Relaxed structures: CoNi3Si8

Biaxial strain was applied to CoNi3Si8 in the (001) plane. Positive strain is tensile. Indices refer to the conventional cell of the ordered crystal (Pmmm). On the cubic axes of the simpler crystal in which Co and Ni aren't told apart, (001) is of the type {110}. The atoms and the rest of the lattice relaxed, so that the only stress is the imposed one.

CoNi3Si8 (Pmmm), -1.5% biaxial strain in the (001) plane, relaxed in r2SCAN (VASP):
{"group": "Pmmm", "cell": {"a": 3.733, "b": 5.235, "c": 7.66}, "sites": [["Co", "1f", 0.5, 0.5, 0], ["Ni", "1h", 0.5, 0.5, 0.5], ["Ni", "2q", 0, 0, 0.2523], ["Si", "2m", 0, 0.2496, 0], ["Si", "2n", 0, 0.2485, 0.5], ["Si", "4v", 0.5, 0.2541, 0.2466]]}

CoNi3Si8 (Pmmm), -1.5% biaxial strain in the (001) plane, relaxed in PBEsol (VASP):
{"group": "Pmmm", "cell": {"a": 3.738, "b": 5.244, "c": 7.67}, "sites": [["Co", "1f", 0.5, 0.5, 0], ["Ni", "1h", 0.5, 0.5, 0.5], ["Ni", "2q", 0, 0, 0.2522], ["Si", "2m", 0, 0.2496, 0], ["Si", "2n", 0, 0.2484, 0.5], ["Si", "4v", 0.5, 0.2542, 0.2466]]}

CoNi3Si8 (Pmmm), -0.75% biaxial strain in the (001) plane, relaxed in r2SCAN (VASP):
{"group": "Pmmm", "cell": {"a": 3.762, "b": 5.275, "c": 7.623}, "sites": [["Co", "1f", 0.5, 0.5, 0], ["Ni", "1h", 0.5, 0.5, 0.5], ["Ni", "2q", 0, 0, 0.2522], ["Si", "2m", 0, 0.251, 0], ["Si", "2n", 0, 0.2498, 0.5], ["Si", "4v", 0.5, 0.253, 0.2467]]}

CoNi3Si8 (Pmmm), -0.75% biaxial strain in the (001) plane, relaxed in PBEsol (VASP):
{"group": "Pmmm", "cell": {"a": 3.767, "b": 5.284, "c": 7.63}, "sites": [["Co", "1f", 0.5, 0.5, 0], ["Ni", "1h", 0.5, 0.5, 0.5], ["Ni", "2q", 0, 0, 0.252], ["Si", "2m", 0, 0.2512, 0], ["Si", "2n", 0, 0.2497, 0.5], ["Si", "4v", 0.5, 0.253, 0.2466]]}

CoNi3Si8 (Pmmm), +0.75% biaxial strain in the (001) plane, relaxed in r2SCAN (VASP):
{"group": "Pmmm", "cell": {"a": 3.819, "b": 5.355, "c": 7.548}, "sites": [["Co", "1f", 0.5, 0.5, 0], ["Ni", "1h", 0.5, 0.5, 0.5], ["Ni", "2q", 0, 0, 0.2518], ["Si", "2m", 0, 0.2542, 0], ["Si", "2n", 0, 0.2524, 0.5], ["Si", "4v", 0.5, 0.2504, 0.2466]]}

CoNi3Si8 (Pmmm), +0.75% biaxial strain in the (001) plane, relaxed in PBEsol (VASP):
{"group": "Pmmm", "cell": {"a": 3.823, "b": 5.364, "c": 7.556}, "sites": [["Co", "1f", 0.5, 0.5, 0], ["Ni", "1h", 0.5, 0.5, 0.5], ["Ni", "2q", 0, 0, 0.2516], ["Si", "2m", 0, 0.2541, 0], ["Si", "2n", 0, 0.2522, 0.5], ["Si", "4v", 0.5, 0.2507, 0.2466]]}

CoNi3Si8 (Pmmm), +1.5% biaxial strain in the (001) plane, relaxed in r2SCAN (VASP):
{"group": "Pmmm", "cell": {"a": 3.847, "b": 5.394, "c": 7.513}, "sites": [["Co", "1f", 0.5, 0.5, 0], ["Ni", "1h", 0.5, 0.5, 0.5], ["Ni", "2q", 0, 0, 0.2517], ["Si", "2m", 0, 0.2556, 0], ["Si", "2n", 0, 0.2536, 0.5], ["Si", "4v", 0.5, 0.2493, 0.2466]]}

CoNi3Si8 (Pmmm), +1.5% biaxial strain in the (001) plane, relaxed in PBEsol (VASP):
{"group": "Pmmm", "cell": {"a": 3.852, "b": 5.404, "c": 7.519}, "sites": [["Co", "1f", 0.5, 0.5, 0], ["Ni", "1h", 0.5, 0.5, 0.5], ["Ni", "2q", 0, 0, 0.2515], ["Si", "2m", 0, 0.2557, 0], ["Si", "2n", 0, 0.2534, 0.5], ["Si", "4v", 0.5, 0.2494, 0.2466]]}

CoNi3Si8 (Pmmm), +1.5% biaxial strain in the (001) plane, other dimensions held, relaxed in r2SCAN (VASP):
{"group": "Pmmm", "cell": {"a": 3.847, "b": 5.394, "c": 7.585}, "sites": [["Co", "1f", 0.5, 0.5, 0], ["Ni", "1h", 0.5, 0.5, 0.5], ["Ni", "2q", 0, 0, 0.2518], ["Si", "2m", 0, 0.2545, 0], ["Si", "2n", 0, 0.2525, 0.5], ["Si", "4v", 0.5, 0.2503, 0.2466]]}

CoNi3Si8 (Pmmm), +1.5% biaxial strain in the (001) plane, other dimensions held, relaxed in PBEsol (VASP):
{"group": "Pmmm", "cell": {"a": 3.852, "b": 5.404, "c": 7.592}, "sites": [["Co", "1f", 0.5, 0.5, 0], ["Ni", "1h", 0.5, 0.5, 0.5], ["Ni", "2q", 0, 0, 0.2515], ["Si", "2m", 0, 0.2545, 0], ["Si", "2n", 0, 0.2523, 0.5], ["Si", "4v", 0.5, 0.2506, 0.2465]]}
